Relaxed structures: Pt3Au2Ag

One point defect at a time was put into Pt3Au2Ag: Au vacancy (site 1 of 2); B interstitial. The perfect cell has 36 atoms. Its lattice was held, and the atoms relaxed.

A neutral Au vacancy (site 1 of 2) in Pt3Au2Ag (Amm2), 36-atom cell, relaxed in PBEsol:
{"group": "Imm2", "cell": {"a": 8.317, "b": 9.524, "c": 14.433}, "sites": [["Ag", "2a", 0, 0, 0.6679], ["Ag", "2b", 0, 0.5, 0.6641], ["Ag", "4c", 0.1617, 0, 0.1608], ["Ag", "4c", 0.1675, 0.5, 0.1679], ["Au", "2a", 0, 0, 0.3302], ["Au", "2b", 0, 0.5, 0.3338], ["Au", "2b", 0, 0.5, 0.9996], ["Au", "4c", 0.1623, 0, 0.8378], ["Au", "4c", 0.1666, 0, 0.5], ["Au", "4c", 0.1673, 0.5, 0.8301], ["Au", "4c", 0.1745, 0.5, 0.5], ["Pt", "4d", 0, 0.249, 0.7785], ["Pt", "4d", 0, 0.2494, 0.1105], ["Pt", "4d", 0, 0.2511, 0.4458], ["Pt", "8e", 0.1646, 0.2475, 0.9463], ["Pt", "8e", 0.1669, 0.2498, 0.2777], ["Pt", "8e", 0.168, 0.2509, 0.6114]]}

A neutral B interstitial in Pt3Au2Ag (Amm2), 36-atom cell, relaxed in PBEsol:
37
Lattice="0 8.3171 0 -9.5238 0 0 4.7619 4.1586 7.2166" pbc="T T T"
Au -7.141 2.772 0.007
Au -2.376 5.549 0.011
Au -7.112 5.558 0.02
Au -7.112 8.304 0.02
Au -2.376 8.313 0.011
Au -2.471 2.772 0.065
Pt -4.777 2.772 1.611
Pt -0.003 2.772 1.648
Pt -4.748 5.535 1.584
Pt 0.009 5.547 1.631
Pt -4.748 8.327 1.584
Pt 0.009 8.315 1.631
Ag -7.145 1.39 2.387
Ag -7.145 4.155 2.387
Ag -2.385 4.166 2.42
Ag -7.139 6.931 2.405
Ag -2.349 6.931 2.384
Ag -2.385 9.696 2.42
Pt -4.704 6.931 3.902
Pt -4.768 4.135 3.985
Pt -0.02 4.146 4.005
Pt -0.036 6.931 4.008
Pt -4.768 9.726 3.985
Pt -0.02 9.716 4.005
Au -2.393 2.772 4.81
Au 2.384 2.772 4.79
Au -2.386 5.543 4.796
Au 2.285 5.503 4.769
Au -2.386 8.319 4.796
Au 2.285 8.359 4.769
B -5.822 6.931 5.6
Pt -0.028 5.541 6.419
Pt -0.028 8.321 6.419
Pt -4.75 11.09 6.427
Pt 0.015 11.09 6.413
Pt -4.709 5.475 6.476
Pt -4.709 8.387 6.476
